Relaxed structures: HfO2

The amount of N in HfO2 was varied, by putting it in place of one O atom (4-fold site) in cells of 24 and 12 atoms. In each cell the atoms and the lattice relaxed.

N substituting for O (4-fold site) in HfO2 (P21/c), 6.25% N, spin-polarized, relaxed in PBEsol (VASP):
24
Lattice="4.1566 -0.0145 5.1834 -5.0542 5.2034 0.0134 -5.0348 -5.1844 0.0266" pbc="T T T"
O -2.262 1.312 0.122
O -7.301 1.405 0.117
O -5.618 -0.85 0.836
O -0.478 -0.846 0.834
Hf -8.825 0.235 1.123
Hf -3.862 0.234 1.08
Hf -1.652 -2.354 1.514
Hf -1.678 2.777 1.553
O -4.981 -3.438 1.807
O -5.005 1.752 1.799
O -3.234 -1.251 2.473
O -3.207 3.937 2.54
O -2.683 -3.945 2.722
O -2.741 1.256 2.698
O -0.942 -1.741 3.422
O -0.918 3.436 3.447
Hf -4.24 -2.851 3.704
Hf -4.289 2.386 3.703
Hf -2.128 -0.221 4.07
Hf 2.955 -0.246 4.119
O -0.394 0.842 4.386
O -5.428 0.86 4.411
N -3.648 -1.299 5.106
O 1.37 -1.333 5.094

N substituting for O (4-fold site) in HfO2 (P21/c), 12.5% N, spin-polarized, relaxed in PBEsol (VASP):
12
Lattice="5.0747 -0.0074 0.0024 -0.0074 5.1953 0.0071 -0.8704 0.0085 5.1968" pbc="T T T"
O 2.807 1.378 0.108
O 4.531 4.36 0.855
Hf 1.237 0.219 1.084
Hf 3.428 2.801 1.54
O 0.059 1.763 1.776
O 1.849 3.929 2.487
O 2.355 1.239 2.701
O 4.135 3.423 3.447
Hf 0.801 2.358 3.686
Hf 2.977 4.961 4.111
O -0.351 0.836 4.389
N 1.352 3.913 5.053
